Crystal record: NaPtPS2O2 (Ima2)

This crystal was derived from NaPdPS4 (I4/mcm) by replacing Pd by Pt, then replacing 50% of the S by O in an ordered pattern.

Structure relaxed by r2SCAN in our DFT code. Also run on that structure: the hybrid HSE06 (VASP). Relaxed separately: PBEsol (our DFT code).

Computing times, on virtual CPUs of a shared AMD EPYC server
Method | k-points | One run
r2SCAN (our DFT code) | 5×5×5 | 2.1 min on 1 CPU
PBEsol (our DFT code) | 5×5×5 | 71 s on 1 CPU
r2SCAN+D3(BJ)-ATM (our DFT code) | 5×5×5 | 76 s on 1 CPU
DD-RSH-CAM (our DFT code) | 3×3×3 | 81 s on 2 CPUs
HSE06 (VASP) | 3×3×3 | not given
One run is the wall time to compute the 14-atom cell from scratch, at fixed geometry with those k-points, plus any analysis of its bands, orbitals and charges, which differs between methods. One run of DD-RSH-CAM (our DFT code) leaves out the run for its permittivity. Semilocal runs correct the energies, forces and stresses of HSE06 (VASP) for a coarse k-mesh, and a single run's time leaves them out.

The cell's proportions changed by 29% as it relaxed. Spin-orbit coupling is left out of the properties listed below, though the crystal holds Pt. The formation energy's elemental references include orthorhombic P and the S8 molecule. The HSE06 k-mesh is coarse, which can put its gap about 0.05 eV off.

Property | r2SCAN | HSE06 | PBEsol
Band gap (eV) | 2.17 | 3.25 | 1.86
Formation energy (eV/atom) | −1.176 | n/a | −1.074
Volume per atom (Å³) | 22.31 | n/a | 21.99
Mean static permittivity | 6.2 | n/a | 6.7
Bulk modulus (GPa) | n/a | n/a | 21

In r2SCAN the gap is indirect; the valence edge is mainly S p and Pt d. The hybrid DD-RSH-CAM in our DFT code disagrees on the band gap, giving 4.91 eV. The machine-learned potential MACE-MPA-0+D3(BJ) has no result, as it relaxes the crystal to another structure.

At 0 K, r2SCAN finds no imaginary vibration at the zone centre.

data_NaPtPS2O2
_symmetry_space_group_name_H-M 'Ima2'
_symmetry_Int_Tables_number 46
_cell_length_a 11.181
_cell_length_b 8.332
_cell_length_c 6.704
_cell_angle_alpha 90
_cell_angle_beta 90
_cell_angle_gamma 90
loop_
_atom_site_label
_atom_site_fract_x
_atom_site_fract_y
_atom_site_fract_z
Na1 0 0 0.2771
P1 0 0 0.7274
O1 0.1045 0.4403 0.0965
S1 0.0905 0.6637 0.4033
Pt1 0.25 0.5515 0.2459